Crystal record: SrLaPd4Ge4 (Pmmn)

SrLaPd4Ge4 was built from LaPd2Ge2 (I4/mmm) by making a 2 + 2 superlattice of La and Sr (100) planes (on the ordered crystal's own axes).

We optimised the atoms and lattice with plane-wave r2SCAN in our DFT code, keeping the symmetry. For comparison we relaxed it with PBE (our DFT code) and the machine-learned potential PET-OMat-S.

Computing times, on virtual CPUs of a shared Intel Xeon (Granite Rapids) server
Method | k-points | One run
r2SCAN (our DFT code) | 7×4×3 | 1.7 min on 2 CPUs
r2SCAN (VASP) | 7×4×3 | not given
PBE (our DFT code) | 7×4×3 | 94 s on 1 CPU
PET-OMat-S | n/a | under 1 s on 1 CPU
One run is the wall time to compute the 20-atom cell from scratch, at fixed geometry with those k-points, plus any analysis of its bands, orbitals and charges, which differs between methods.

The density of states is a broadened average over interpolated bands, and can be 20% or more from the value at the Fermi level itself.

The crystal is orthorhombic (Pmmn). Its primitive cell in fractional coordinates:
a, b, c = 4.414, 8.805, 10.136 Å; α, β, γ = 90°, 90°, 90°
Ge 0 0.0013 0.6263
Ge 0 0.495 0.6281
Ge 0.5 0.255 0.1281
Ge 0.5 0.7487 0.1263
Ge 0 0.0013 0.3737
Ge 0 0.495 0.3719
Ge 0.5 0.255 0.8719
Ge 0.5 0.7487 0.8737
Pd 0.5 0.9999 0.7495
Pd 0.5 0.5046 0.7492
Pd 0 0.2454 0.2492
Pd 0 0.7501 0.2495
Pd 0.5 0.9999 0.2505
Pd 0.5 0.5046 0.2508
Pd 0 0.2454 0.7508
Pd 0 0.7501 0.7505
Sr 0 0.0011 0
Sr 0.5 0.7489 0.5
La 0 0.499 0
La 0.5 0.251 0.5

At 0 K, PET-OMat-S finds no imaginary vibration in a supercell of 40 atoms.

Formation energy (eV/atom): r2SCAN gives −0.805, PBE gives −0.768, PET-OMat-S gives −0.778
Volume per atom (Å³): r2SCAN gives 19.70, PBE gives 20.15, PET-OMat-S gives 20.11
Bulk modulus (GPa): PET-OMat-S gives 85
Density of states within 0.4 eV of E_F (states/eV per atom): r2SCAN gives 0.55, PBE gives 0.60

It has no band gap in r2SCAN, and the states at the Fermi level are mainly Pd d and Ge p.